Relaxed structures: Ba2Ca2Au4As3P

Hydrostatic pressure was applied to Ba2Ca2Au4As3P. The atoms and the lattice relaxed at each pressure.

Ba2Ca2Au4As3P (Cm), relaxed in GAM (VASP):
{"group": "Cm", "cell": {"a": 19.062, "b": 4.558, "c": 7.924, "beta": 114.45}, "sites": [["As", "2a", 0.134, 0.5, 0.9669], ["As", "2a", 0.3666, 0.5, 0.5339], ["As", "2a", 0.3678, 0, 0.0343], ["Au", "2a", 0.1408, 0, 0.7828], ["Au", "2a", 0.141, 0.5, 0.3316], ["Au", "2a", 0.3576, 0.5, 0.1926], ["Au", "2a", 0.3593, 0, 0.6935], ["Ba", "2a", 0, 0.5, 0.4989], ["Ba", "2a", 0.0034, 0, 0.0047], ["Ca", "2a", 0.2462, 0, 0.2466], ["Ca", "2a", 0.2513, 0.5, 0.7543], ["P", "2a", 0.1319, 0, 0.4598]]}

Ba2Ca2Au4As3P (Cm), relaxed in r2SCAN+SOC (our DFT code):
{"group": "Cm", "cell": {"a": 18.699, "b": 4.44, "c": 7.695, "beta": 114.28}, "sites": [["As", "2a", 0.1339, 0.5, 0.9685], ["As", "2a", 0.3667, 0.5, 0.5335], ["As", "2a", 0.3668, 0, 0.0336], ["Au", "2a", 0.1402, 0.5, 0.3196], ["Au", "2a", 0.1404, 0, 0.7935], ["Au", "2a", 0.3584, 0.5, 0.1921], ["Au", "2a", 0.3596, 0, 0.6932], ["Ba", "2a", 0.0006, 0.5, 0.4995], ["Ba", "2a", 0.0015, 0, 0.0029], ["Ca", "2a", 0.2484, 0, 0.2494], ["Ca", "2a", 0.2499, 0.5, 0.7495], ["P", "2a", 0.1335, 0, 0.4646]]}

Ba2Ca2Au4As3P (Cm), relaxed in HSE06 (our DFT code):
{"group": "Cm", "cell": {"a": 18.657, "b": 4.458, "c": 7.715, "beta": 114.36}, "sites": [["As", "2a", 0.1326, 0.5, 0.9667], ["As", "2a", 0.3684, 0.5, 0.5356], ["As", "2a", 0.3686, 0, 0.0357], ["Au", "2a", 0.1404, 0.5, 0.3199], ["Au", "2a", 0.1406, 0, 0.7943], ["Au", "2a", 0.3577, 0.5, 0.1913], ["Au", "2a", 0.3592, 0, 0.6924], ["Ba", "2a", 0.0003, 0.5, 0.4991], ["Ba", "2a", 0.0014, 0, 0.0029], ["Ca", "2a", 0.2484, 0, 0.2495], ["Ca", "2a", 0.2503, 0.5, 0.75], ["P", "2a", 0.132, 0, 0.4625]]}

Ba2Ca2Au4As3P (Cm), relaxed in HISS (our DFT code):
{"group": "Cm", "cell": {"a": 18.636, "b": 4.447, "c": 7.686, "beta": 114.15}, "sites": [["As", "2a", 0.1323, 0.5, 0.9658], ["As", "2a", 0.3687, 0.5, 0.5365], ["As", "2a", 0.3689, 0, 0.0365], ["Au", "2a", 0.1401, 0.5, 0.3211], ["Au", "2a", 0.1402, 0, 0.7937], ["Au", "2a", 0.3582, 0.5, 0.1914], ["Au", "2a", 0.3594, 0, 0.6922], ["Ba", "2a", 0.0002, 0.5, 0.4992], ["Ba", "2a", 0.0014, 0, 0.0027], ["Ca", "2a", 0.2483, 0, 0.249], ["Ca", "2a", 0.2505, 0.5, 0.7507], ["P", "2a", 0.1316, 0, 0.4612]]}

Ba2Ca2Au4As3P (Cm), at 1 GPa, relaxed in r2SCAN (our DFT code):
{"group": "Cm", "cell": {"a": 18.515, "b": 4.442, "c": 7.697, "beta": 114.54}, "sites": [["As", "2a", 0.1341, 0.5, 0.9688], ["As", "2a", 0.3668, 0.5, 0.5336], ["As", "2a", 0.3669, 0, 0.0336], ["Au", "2a", 0.1407, 0.5, 0.3198], ["Au", "2a", 0.1408, 0, 0.7943], ["Au", "2a", 0.3578, 0.5, 0.1915], ["Au", "2a", 0.3591, 0, 0.6927], ["Ba", "2a", 0.0005, 0.5, 0.4993], ["Ba", "2a", 0.0015, 0, 0.0029], ["Ca", "2a", 0.2484, 0, 0.2495], ["Ca", "2a", 0.25, 0.5, 0.7496], ["P", "2a", 0.1335, 0, 0.4645]]}

Ba2Ca2Au4As3P (Cm), at 1 GPa, relaxed in PBEsol (our DFT code):
{"group": "Cm", "cell": {"a": 18.219, "b": 4.406, "c": 7.634, "beta": 114.75}, "sites": [["As", "2a", 0.1341, 0.5, 0.9687], ["As", "2a", 0.3674, 0.5, 0.5342], ["As", "2a", 0.3675, 0, 0.0343], ["Au", "2a", 0.1407, 0.5, 0.319], ["Au", "2a", 0.1409, 0, 0.7951], ["Au", "2a", 0.3569, 0.5, 0.1904], ["Au", "2a", 0.359, 0, 0.6925], ["Ba", "2a", 0.0005, 0.5, 0.499], ["Ba", "2a", 0.0014, 0, 0.0033], ["Ca", "2a", 0.2483, 0, 0.2501], ["Ca", "2a", 0.2499, 0.5, 0.7489], ["P", "2a", 0.1334, 0, 0.4646]]}

Ba2Ca2Au4As3P (Cm), at 1 GPa, relaxed in GAM (VASP):
{"group": "Cm", "cell": {"a": 18.861, "b": 4.537, "c": 7.882, "beta": 114.61}, "sites": [["As", "2a", 0.1339, 0.5, 0.9671], ["As", "2a", 0.3669, 0.5, 0.534], ["As", "2a", 0.3678, 0, 0.0344], ["Au", "2a", 0.1412, 0, 0.7848], ["Au", "2a", 0.1412, 0.5, 0.3302], ["Au", "2a", 0.357, 0.5, 0.1917], ["Au", "2a", 0.3591, 0, 0.6931], ["Ba", "2a", 0.0001, 0.5, 0.4987], ["Ba", "2a", 0.0031, 0, 0.0047], ["Ca", "2a", 0.2464, 0, 0.2475], ["Ca", "2a", 0.2512, 0.5, 0.7532], ["P", "2a", 0.1322, 0, 0.4606]]}

Ba2Ca2Au4As3P (Cm), at 1 GPa, relaxed in HSE06 (our DFT code):
{"group": "Cm", "cell": {"a": 18.501, "b": 4.443, "c": 7.692, "beta": 114.5}, "sites": [["As", "2a", 0.1329, 0.5, 0.9671], ["As", "2a", 0.3681, 0.5, 0.5353], ["As", "2a", 0.3683, 0, 0.0353], ["Au", "2a", 0.1406, 0.5, 0.3197], ["Au", "2a", 0.1408, 0, 0.7948], ["Au", "2a", 0.3575, 0.5, 0.191], ["Au", "2a", 0.3591, 0, 0.6923], ["Ba", "2a", 0.0004, 0.5, 0.4991], ["Ba", "2a", 0.0014, 0, 0.003], ["Ca", "2a", 0.2484, 0, 0.2496], ["Ca", "2a", 0.2502, 0.5, 0.7498], ["P", "2a", 0.1324, 0, 0.463]]}

Ba2Ca2Au4As3P (Cm), at 1 GPa, relaxed in HISS (our DFT code):
{"group": "Cm", "cell": {"a": 18.481, "b": 4.434, "c": 7.66, "beta": 114.24}, "sites": [["As", "2a", 0.1327, 0.5, 0.9662], ["As", "2a", 0.3685, 0.5, 0.5363], ["As", "2a", 0.3687, 0, 0.0364], ["Au", "2a", 0.1403, 0.5, 0.3211], ["Au", "2a", 0.1404, 0, 0.7945], ["Au", "2a", 0.3579, 0.5, 0.1908], ["Au", "2a", 0.3592, 0, 0.6917], ["Ba", "2a", 0.0002, 0.5, 0.4992], ["Ba", "2a", 0.0014, 0, 0.0028], ["Ca", "2a", 0.2483, 0, 0.249], ["Ca", "2a", 0.2504, 0.5, 0.7505], ["P", "2a", 0.1319, 0, 0.4615]]}

Ba2Ca2Au4As3P (Cm), at 2 GPa, relaxed in r2SCAN (our DFT code):
{"group": "Cm", "cell": {"a": 18.373, "b": 4.428, "c": 7.673, "beta": 114.66}, "sites": [["As", "2a", 0.1341, 0.5, 0.9689], ["As", "2a", 0.3669, 0.5, 0.5337], ["As", "2a", 0.3669, 0, 0.0337], ["Au", "2a", 0.1408, 0.5, 0.3196], ["Au", "2a", 0.141, 0, 0.7948], ["Au", "2a", 0.3575, 0.5, 0.1911], ["Au", "2a", 0.3589, 0, 0.6924], ["Ba", "2a", 0.0005, 0.5, 0.4993], ["Ba", "2a", 0.0014, 0, 0.0029], ["Ca", "2a", 0.2484, 0, 0.2496], ["Ca", "2a", 0.25, 0.5, 0.7494], ["P", "2a", 0.1337, 0, 0.4647]]}

Ba2Ca2Au4As3P (Cm), at 2 GPa, relaxed in PBEsol (our DFT code):
{"group": "Cm", "cell": {"a": 18.063, "b": 4.394, "c": 7.612, "beta": 114.9}, "sites": [["As", "2a", 0.1342, 0.5, 0.9688], ["As", "2a", 0.368, 0, 0.0348], ["As", "2a", 0.368, 0.5, 0.5347], ["Au", "2a", 0.1407, 0.5, 0.3188], ["Au", "2a", 0.141, 0, 0.7955], ["Au", "2a", 0.3561, 0.5, 0.1896], ["Au", "2a", 0.3584, 0, 0.6919], ["Ba", "2a", 0.0003, 0.5, 0.4988], ["Ba", "2a", 0.0012, 0, 0.0031], ["Ca", "2a", 0.2484, 0, 0.2503], ["Ca", "2a", 0.25, 0.5, 0.7487], ["P", "2a", 0.1337, 0, 0.4649]]}

Ba2Ca2Au4As3P (Cm), at 2 GPa, relaxed in GAM (VASP):
{"group": "Cm", "cell": {"a": 18.673, "b": 4.518, "c": 7.844, "beta": 114.76}, "sites": [["As", "2a", 0.1337, 0.5, 0.9675], ["As", "2a", 0.3672, 0.5, 0.5343], ["As", "2a", 0.3678, 0, 0.0346], ["Au", "2a", 0.1415, 0.5, 0.3289], ["Au", "2a", 0.1416, 0, 0.7864], ["Au", "2a", 0.3564, 0.5, 0.1908], ["Au", "2a", 0.3588, 0, 0.6926], ["Ba", "2a", 0.0001, 0.5, 0.4987], ["Ba", "2a", 0.0027, 0, 0.0047], ["Ca", "2a", 0.2466, 0, 0.2479], ["Ca", "2a", 0.251, 0.5, 0.7523], ["P", "2a", 0.1325, 0, 0.4613]]}

Ba2Ca2Au4As3P (Cm), at 2 GPa, relaxed in HSE06 (our DFT code):
{"group": "Cm", "cell": {"a": 18.345, "b": 4.434, "c": 7.66, "beta": 114.55}, "sites": [["As", "2a", 0.133, 0.5, 0.9669], ["As", "2a", 0.3681, 0.5, 0.5356], ["As", "2a", 0.3681, 0, 0.0356], ["Au", "2a", 0.1407, 0.5, 0.3194], ["Au", "2a", 0.1409, 0, 0.7956], ["Au", "2a", 0.3573, 0.5, 0.1905], ["Au", "2a", 0.3591, 0, 0.692], ["Ba", "2a", 0.0004, 0.5, 0.4991], ["Ba", "2a", 0.0014, 0, 0.0032], ["Ca", "2a", 0.2483, 0, 0.2496], ["Ca", "2a", 0.2501, 0.5, 0.7495], ["P", "2a", 0.1326, 0, 0.463]]}

Ba2Ca2Au4As3P (Cm), at 2 GPa, relaxed in HISS (our DFT code):
{"group": "Cm", "cell": {"a": 18.327, "b": 4.423, "c": 7.627, "beta": 114.26}, "sites": [["As", "2a", 0.1329, 0.5, 0.9661], ["As", "2a", 0.3685, 0.5, 0.5366], ["As", "2a", 0.3688, 0, 0.0368], ["Au", "2a", 0.1403, 0, 0.7953], ["Au", "2a", 0.1403, 0.5, 0.3208], ["Au", "2a", 0.3576, 0.5, 0.1903], ["Au", "2a", 0.3592, 0, 0.6915], ["Ba", "2a", 0.0002, 0.5, 0.4991], ["Ba", "2a", 0.0013, 0, 0.0028], ["Ca", "2a", 0.2483, 0, 0.2491], ["Ca", "2a", 0.2503, 0.5, 0.7501], ["P", "2a", 0.1322, 0, 0.4615]]}

Ba2Ca2Au4As3P (Cm), at 3 GPa, relaxed in r2SCAN (our DFT code):
{"group": "Cm", "cell": {"a": 18.239, "b": 4.415, "c": 7.651, "beta": 114.79}, "sites": [["As", "2a", 0.1342, 0.5, 0.969], ["As", "2a", 0.3669, 0, 0.0337], ["As", "2a", 0.3669, 0.5, 0.5337], ["Au", "2a", 0.1409, 0.5, 0.3195], ["Au", "2a", 0.1411, 0, 0.7953], ["Au", "2a", 0.3572, 0.5, 0.1908], ["Au", "2a", 0.3587, 0, 0.6922], ["Ba", "2a", 0.0005, 0.5, 0.4992], ["Ba", "2a", 0.0013, 0, 0.0029], ["Ca", "2a", 0.2484, 0, 0.2497], ["Ca", "2a", 0.25, 0.5, 0.7493], ["P", "2a", 0.1338, 0, 0.4649]]}

Ba2Ca2Au4As3P (Cm), at 3 GPa, relaxed in PBEsol (our DFT code):
{"group": "Cm", "cell": {"a": 17.92, "b": 4.383, "c": 7.594, "beta": 115.06}, "sites": [["As", "2a", 0.1345, 0.5, 0.9692], ["As", "2a", 0.3682, 0, 0.035], ["As", "2a", 0.3683, 0.5, 0.5349], ["Au", "2a", 0.1407, 0.5, 0.3186], ["Au", "2a", 0.1411, 0, 0.7958], ["Au", "2a", 0.3555, 0.5, 0.189], ["Au", "2a", 0.358, 0, 0.6915], ["Ba", "2a", 0.0002, 0.5, 0.4986], ["Ba", "2a", 0.0011, 0, 0.0031], ["Ca", "2a", 0.2484, 0, 0.2505], ["Ca", "2a", 0.25, 0.5, 0.7485], ["P", "2a", 0.134, 0, 0.4652]]}

Ba2Ca2Au4As3P (Cm), at 3 GPa, relaxed in GAM (VASP):
{"group": "Cm", "cell": {"a": 18.505, "b": 4.5, "c": 7.812, "beta": 114.92}, "sites": [["As", "2a", 0.1338, 0.5, 0.9678], ["As", "2a", 0.3673, 0.5, 0.5343], ["As", "2a", 0.3678, 0, 0.0346], ["Au", "2a", 0.1417, 0.5, 0.3281], ["Au", "2a", 0.1419, 0, 0.7878], ["Au", "2a", 0.3559, 0.5, 0.1902], ["Au", "2a", 0.3586, 0, 0.6924], ["Ba", "2a", 0.0002, 0.5, 0.4985], ["Ba", "2a", 0.0026, 0, 0.0047], ["Ca", "2a", 0.2467, 0, 0.2483], ["Ca", "2a", 0.2509, 0.5, 0.7516], ["P", "2a", 0.1326, 0, 0.4618]]}

Ba2Ca2Au4As3P (Cm), at 3 GPa, relaxed in r2SCAN+SOC (our DFT code):
{"group": "Cm", "cell": {"a": 18.269, "b": 4.4, "c": 7.624, "beta": 114.65}, "sites": [["As", "2a", 0.134, 0.5, 0.9687], ["As", "2a", 0.367, 0, 0.0338], ["As", "2a", 0.3671, 0.5, 0.5339], ["Au", "2a", 0.1408, 0.5, 0.3192], ["Au", "2a", 0.141, 0, 0.795], ["Au", "2a", 0.3573, 0.5, 0.191], ["Au", "2a", 0.3588, 0, 0.6923], ["Ba", "2a", 0.0005, 0.5, 0.4992], ["Ba", "2a", 0.0013, 0, 0.0029], ["Ca", "2a", 0.2485, 0, 0.2498], ["Ca", "2a", 0.25, 0.5, 0.7493], ["P", "2a", 0.1338, 0, 0.4649]]}

Ba2Ca2Au4As3P (Cm), at 3 GPa, relaxed in HSE06 (our DFT code):
{"group": "Cm", "cell": {"a": 18.2, "b": 4.422, "c": 7.638, "beta": 114.69}, "sites": [["As", "2a", 0.1332, 0.5, 0.9671], ["As", "2a", 0.3681, 0.5, 0.5356], ["As", "2a", 0.3682, 0, 0.0357], ["Au", "2a", 0.1409, 0.5, 0.3193], ["Au", "2a", 0.1411, 0, 0.7961], ["Au", "2a", 0.3569, 0.5, 0.19], ["Au", "2a", 0.3588, 0, 0.6917], ["Ba", "2a", 0.0004, 0.5, 0.499], ["Ba", "2a", 0.0013, 0, 0.0032], ["Ca", "2a", 0.2483, 0, 0.2497], ["Ca", "2a", 0.2501, 0.5, 0.7493], ["P", "2a", 0.1327, 0, 0.4632]]}

Ba2Ca2Au4As3P (Cm), at 3 GPa, relaxed in HISS (our DFT code):
{"group": "Cm", "cell": {"a": 18.217, "b": 4.4, "c": 7.618, "beta": 114.63}, "sites": [["As", "2a", 0.1326, 0.5, 0.967], ["As", "2a", 0.3691, 0, 0.0361], ["As", "2a", 0.3693, 0.5, 0.5364], ["Au", "2a", 0.1406, 0.5, 0.3198], ["Au", "2a", 0.1408, 0, 0.7951], ["Au", "2a", 0.3569, 0.5, 0.1905], ["Au", "2a", 0.3585, 0, 0.6916], ["Ba", "2a", 0.0002, 0.5, 0.4989], ["Ba", "2a", 0.0011, 0, 0.0027], ["Ca", "2a", 0.2484, 0, 0.2494], ["Ca", "2a", 0.2503, 0.5, 0.7499], ["P", "2a", 0.1322, 0, 0.4627]]}
